Relaxed structures: ScAg

In ScAg, every Ag atom was replaced by Al, Cu or Cd. Each began in the structure of ScAg, and the atoms and the lattice relaxed within its symmetry.

ScAg (Pm-3m), relaxed in optB88-vdW (VASP):
{"group": "Pm-3m", "cell": {"a": 3.414}, "sites": [["Ag", "1a", 0, 0, 0], ["Sc", "1b", 0.5, 0.5, 0.5]]}

ScAl (Pm-3m), relaxed in optB88-vdW (VASP):
{"group": "Pm-3m", "cell": {"a": 3.371}, "sites": [["Al", "1a", 0, 0, 0], ["Sc", "1b", 0.5, 0.5, 0.5]]}

ScCu (Pm-3m), relaxed in optB88-vdW (VASP):
{"group": "Pm-3m", "cell": {"a": 3.241}, "sites": [["Cu", "1a", 0, 0, 0], ["Sc", "1b", 0.5, 0.5, 0.5]]}

ScCd (Pm-3m), relaxed in optB88-vdW (VASP):
{"group": "Pm-3m", "cell": {"a": 3.519}, "sites": [["Cd", "1a", 0, 0, 0], ["Sc", "1b", 0.5, 0.5, 0.5]]}

ScCd (Pm-3m), relaxed in PBE (CP2K):
{"group": "Pm-3m", "cell": {"a": 3.545}, "sites": [["Cd", "1a", 0, 0, 0], ["Sc", "1b", 0.5, 0.5, 0.5]]}

ScCd (Pm-3m), held on the lattice of ScAg, relaxed in PBEsol (Quantum ESPRESSO):
{"group": "Pm-3m", "cell": {"a": 3.381}, "sites": [["Cd", "1a", 0, 0, 0], ["Sc", "1b", 0.5, 0.5, 0.5]]}

ScCd (Pm-3m), held on the lattice of ScAg, relaxed in optB88-vdW (VASP):
{"group": "Pm-3m", "cell": {"a": 3.414}, "sites": [["Cd", "1a", 0, 0, 0], ["Sc", "1b", 0.5, 0.5, 0.5]]}

ScCd (Pm-3m), held on the lattice of ScAg, relaxed in r2SCAN (GPAW):
{"group": "Pm-3m", "cell": {"a": 3.417}, "sites": [["Cd", "1a", 0, 0, 0], ["Sc", "1b", 0.5, 0.5, 0.5]]}

ScCd (Pm-3m), held on the lattice of ScAg, relaxed in PBE (CP2K):
{"group": "Pm-3m", "cell": {"a": 3.439}, "sites": [["Cd", "1a", 0, 0, 0], ["Sc", "1b", 0.5, 0.5, 0.5]]}
